Relaxed structures: LiAuSb

A uniaxial stress strained LiAuSb along [110]. Positive strain is tensile. The atoms and the rest of the lattice relaxed, so that the only stress is the imposed one.

LiAuSb (F-43m), unstable to distortion according to a learned potential, relaxed in LDA:
{"group": "F-43m", "cell": {"a": 6.263}, "sites": [["Au", "4b", 0, 0, 0.5], ["Li", "4a", 0, 0, 0], ["Sb", "4d", 0.25, 0.25, 0.75]]}

LiAuSb (F-43m), -1.5% uniaxial strain along [110], relaxed in LDA:
{"group": "Imm2", "cell": {"a": 4.362, "b": 4.447, "c": 6.325}, "sites": [["Au", "2a", 0, 0, 0.4942], ["Li", "2a", 0, 0, 0.0064], ["Sb", "2b", 0, 0.5, 0.2495]]}

LiAuSb (F-43m), +1.5% uniaxial strain along [110], relaxed in LDA:
{"group": "Imm2", "cell": {"a": 4.411, "b": 4.495, "c": 6.207}, "sites": [["Au", "2a", 0, 0, 0.4947], ["Li", "2a", 0, 0, 0.0058], ["Sb", "2b", 0, 0.5, 0.2495]]}

LiAuSb (F-43m), +3% uniaxial strain along [110], relaxed in LDA:
{"group": "Imm2", "cell": {"a": 4.391, "b": 4.561, "c": 6.163}, "sites": [["Au", "2a", 0, 0, 0.51], ["Li", "2a", 0, 0, 0.9889], ["Sb", "2b", 0, 0.5, 0.751]]}

LiAuSb (F-43m), +3% uniaxial strain along [110], other dimensions held, relaxed in LDA:
{"group": "Imm2", "cell": {"a": 4.429, "b": 4.561, "c": 6.263}, "sites": [["Au", "2a", 0, 0, 0.4919], ["Li", "2a", 0, 0, 0.0091], ["Sb", "2b", 0, 0.5, 0.249]]}
